Relaxed structures: AlB5P6

In AlB5P6, every Al atom was replaced by Sc, In or Sb. Each began in the structure of AlB5P6, and the atoms and the lattice relaxed within its symmetry.

ScB5P6 (Amm2), unstable to distortion according to a learned potential, relaxed in rev-vdW-DF2 (VASP):
{"group": "Amm2", "cell": {"a": 6.472, "b": 3.265, "c": 18.437}, "sites": [["B", "2a", 0, 0, 0.3326], ["B", "2a", 0, 0, 0.6678], ["B", "2a", 0, 0, 0.9979], ["B", "2b", 0.5, 0, 0.3202], ["B", "2b", 0.5, 0, 0.6799], ["P", "2a", 0, 0, 0.2233], ["P", "2a", 0, 0, 0.5551], ["P", "2a", 0, 0, 0.889], ["P", "2b", 0.5, 0, 0.1345], ["P", "2b", 0.5, 0, 0.417], ["P", "2b", 0.5, 0, 0.7764], ["Sc", "2b", 0.5, 0, 0.0065]]}

InB5P6 (Amm2), unstable to distortion according to a learned potential, relaxed in rev-vdW-DF2 (VASP):
{"group": "Amm2", "cell": {"a": 7.013, "b": 3.308, "c": 17.988}, "sites": [["B", "2a", 0, 0, 0.003], ["B", "2a", 0, 0, 0.3353], ["B", "2a", 0, 0, 0.6694], ["B", "2b", 0.5, 0, 0.3209], ["B", "2b", 0.5, 0, 0.6771], ["In", "2b", 0.5, 0, 0.9906], ["P", "2a", 0, 0, 0.1135], ["P", "2a", 0, 0, 0.4463], ["P", "2a", 0, 0, 0.7796], ["P", "2b", 0.5, 0, 0.2216], ["P", "2b", 0.5, 0, 0.5788], ["P", "2b", 0.5, 0, 0.8639]]}

SbB5P6 (Amm2), unstable to distortion according to a learned potential, relaxed in rev-vdW-DF2 (VASP):
{"group": "Amm2", "cell": {"a": 6.742, "b": 3.306, "c": 18.3}, "sites": [["B", "2a", 0, 0, 0.0007], ["B", "2a", 0, 0, 0.3336], ["B", "2a", 0, 0, 0.6678], ["B", "2b", 0.5, 0, 0.3171], ["B", "2b", 0.5, 0, 0.6776], ["P", "2a", 0, 0, 0.2235], ["P", "2a", 0, 0, 0.5574], ["P", "2a", 0, 0, 0.8893], ["P", "2b", 0.5, 0, 0.1379], ["P", "2b", 0.5, 0, 0.4143], ["P", "2b", 0.5, 0, 0.7749], ["Sb", "2b", 0.5, 0, 0.0059]]}

SbB5P6 (Amm2), held on the lattice of AlB5P6, relaxed in rev-vdW-DF2 (VASP):
{"group": "Amm2", "cell": {"a": 7.06, "b": 3.298, "c": 17.553}, "sites": [["B", "2a", 0, 0, 0.3329], ["B", "2a", 0, 0, 0.6667], ["B", "2a", 0, 0, 0.9997], ["B", "2b", 0.5, 0, 0.3172], ["B", "2b", 0.5, 0, 0.6767], ["P", "2a", 0, 0, 0.2224], ["P", "2a", 0, 0, 0.5562], ["P", "2a", 0, 0, 0.8886], ["P", "2b", 0.5, 0, 0.1395], ["P", "2b", 0.5, 0, 0.4165], ["P", "2b", 0.5, 0, 0.7762], ["Sb", "2b", 0.5, 0, 0.0074]]}
